Relaxed structures: Sr5Al9

Biaxial strain was applied to Sr5Al9 in the (0001) plane. Positive strain is tensile. The atoms and the rest of the lattice relaxed, so that the only stress is the imposed one.

Sr5Al9 (R-3m), -2% biaxial strain in the (0001) plane, relaxed in PBE (VASP):
{"group": "R-3m", "cell": {"a": 5.749, "c": 36.069}, "sites": [["Al", "3a", 0, 0, 0], ["Al", "6c", 0, 0, 0.1245], ["Al", "18h", 0.0075, 0.5038, 0.2675], ["Sr", "3b", 0, 0, 0.5], ["Sr", "6c", 0, 0, 0.2166], ["Sr", "6c", 0, 0, 0.3169]]}

Sr5Al9 (R-3m), -1% biaxial strain in the (0001) plane, relaxed in PBE (VASP):
{"group": "R-3m", "cell": {"a": 5.807, "c": 35.883}, "sites": [["Al", "3a", 0, 0, 0], ["Al", "6c", 0, 0, 0.1244], ["Al", "18h", 0.0078, 0.5039, 0.2675], ["Sr", "3b", 0, 0, 0.5], ["Sr", "6c", 0, 0, 0.2167], ["Sr", "6c", 0, 0, 0.3168]]}

Sr5Al9 (R-3m), +1% biaxial strain in the (0001) plane, relaxed in PBE (VASP):
{"group": "R-3m", "cell": {"a": 5.925, "c": 35.573}, "sites": [["Al", "3a", 0, 0, 0], ["Al", "6c", 0, 0, 0.1242], ["Al", "18h", 0.0079, 0.5039, 0.2675], ["Sr", "3b", 0, 0, 0.5], ["Sr", "6c", 0, 0, 0.2169], ["Sr", "6c", 0, 0, 0.3169]]}

Sr5Al9 (R-3m), +2% biaxial strain in the (0001) plane, relaxed in PBE (VASP):
{"group": "R-3m", "cell": {"a": 5.983, "c": 35.439}, "sites": [["Al", "3a", 0, 0, 0], ["Al", "6c", 0, 0, 0.1241], ["Al", "18h", 0.0078, 0.5039, 0.2675], ["Sr", "3b", 0, 0, 0.5], ["Sr", "6c", 0, 0, 0.217], ["Sr", "6c", 0, 0, 0.3169]]}

Sr5Al9 (R-3m), +2% biaxial strain in the (0001) plane, other dimensions held, relaxed in PBE (VASP):
{"group": "R-3m", "cell": {"a": 5.983, "c": 35.718}, "sites": [["Al", "3a", 0, 0, 0], ["Al", "6c", 0, 0, 0.1238], ["Al", "18h", 0.0076, 0.5038, 0.2676], ["Sr", "3b", 0, 0, 0.5], ["Sr", "6c", 0, 0, 0.2169], ["Sr", "6c", 0, 0, 0.3169]]}
